Relaxed structures: FeGa

In FeGa, one Ga atom in 13 (site 1 of 3) was replaced by In or Pb. All runs used one cell of 26 atoms, in which the atoms and the lattice relaxed.

FeGa (R-3m), spin-polarized, relaxed in HSE06:
{"group": "R-3m", "cell": {"a": 12.828, "c": 7.631}, "sites": [["Fe", "3a", 0, 0, 0], ["Fe", "18h", 0.0738, 0.1475, 0.2525], ["Fe", "18h", 0.1059, 0.5529, 0.2479], ["Ga", "3b", 0, 0, 0.5], ["Ga", "18f", 0, 0.3862, 0], ["Ga", "18h", 0.0998, 0.5499, 0.5919]]}

In substituting for Ga (site 1 of 3) in FeGa (R-3m), 1 in 13, spin-polarized, relaxed in r2SCAN:
{"group": "R-3m", "cell": {"a": 12.538, "c": 7.774}, "sites": [["Fe", "3a", 0, 0, 0], ["Fe", "18h", 0.0757, 0.1514, 0.242], ["Fe", "18h", 0.0977, 0.5489, 0.251], ["Ga", "18f", 0, 0.3877, 0], ["Ga", "18h", 0.101, 0.5505, 0.5899], ["In", "3b", 0, 0, 0.5]]}

In substituting for Ga (site 1 of 3) in FeGa (R-3m), 1 in 13, spin-polarized, relaxed in PBEsol:
{"group": "R-3m", "cell": {"a": 12.341, "c": 7.632}, "sites": [["Fe", "3a", 0, 0, 0], ["Fe", "18h", 0.0757, 0.1514, 0.2408], ["Fe", "18h", 0.0946, 0.5473, 0.2508], ["Ga", "18f", 0, 0.3882, 0], ["Ga", "18h", 0.1019, 0.551, 0.588], ["In", "3b", 0, 0, 0.5]]}

In substituting for Ga (site 1 of 3) in FeGa (R-3m), 1 in 13, spin-polarized, relaxed in HSE06:
{"group": "R-3m", "cell": {"a": 12.706, "c": 7.909}, "sites": [["Fe", "3a", 0, 0, 0], ["Fe", "18h", 0.0765, 0.153, 0.2354], ["Fe", "18h", 0.101, 0.5505, 0.2526], ["Ga", "18f", 0, 0.3885, 0], ["Ga", "18h", 0.0991, 0.5496, 0.5908], ["In", "3b", 0, 0, 0.5]]}

Pb substituting for Ga (site 1 of 3) in FeGa (R-3m), 1 in 13, spin-polarized, relaxed in r2SCAN:
{"group": "R-3m", "cell": {"a": 12.555, "c": 7.8}, "sites": [["Fe", "3a", 0, 0, 0], ["Fe", "18h", 0.0766, 0.1533, 0.2383], ["Fe", "18h", 0.095, 0.5475, 0.2533], ["Ga", "18f", 0, 0.3883, 0], ["Ga", "18h", 0.1013, 0.5507, 0.5893], ["Pb", "3b", 0, 0, 0.5]]}

Pb substituting for Ga (site 1 of 3) in FeGa (R-3m), 1 in 13, spin-polarized, relaxed in PBEsol:
{"group": "R-3m", "cell": {"a": 12.371, "c": 7.651}, "sites": [["Fe", "3a", 0, 0, 0], ["Fe", "18h", 0.077, 0.154, 0.238], ["Fe", "18h", 0.0918, 0.5459, 0.2513], ["Ga", "18f", 0, 0.3877, 0], ["Ga", "18h", 0.1023, 0.5512, 0.5868], ["Pb", "3b", 0, 0, 0.5]]}

Pb substituting for Ga (site 1 of 3) in FeGa (R-3m), 1 in 13, spin-polarized, relaxed in HSE06:
{"group": "R-3m", "cell": {"a": 12.757, "c": 7.959}, "sites": [["Fe", "3a", 0, 0, 0], ["Fe", "18h", 0.0772, 0.1544, 0.2331], ["Fe", "18h", 0.098, 0.549, 0.2529], ["Ga", "18f", 0, 0.3882, 0], ["Ga", "18h", 0.1, 0.55, 0.5903], ["Pb", "3b", 0, 0, 0.5]]}
